Relaxed structures: ScPO4

In ScPO4, every Sc atom was replaced by Y or Lu. Each began in the structure of ScPO4, and the atoms and the lattice relaxed within its symmetry.

YPO4 (I41/amd), held on the lattice of ScPO4, relaxed in PBEsol (VASP):
{"group": "I4_1/amd", "origin": 2, "cell": {"a": 6.585, "c": 5.787}, "sites": [["O", "16h", 0, 0.0686, 0.7135], ["P", "4a", 0, 0.25, 0.875], ["Y", "4b", 0, 0.25, 0.375]]}

YPO4 (I41/amd), held on the lattice of ScPO4, relaxed in PBE (SIESTA):
{"group": "I4_1/amd", "origin": 2, "cell": {"a": 6.679, "c": 5.824}, "sites": [["O", "16h", 0, 0.0693, 0.7124], ["P", "4a", 0, 0.25, 0.875], ["Y", "4b", 0, 0.25, 0.375]]}
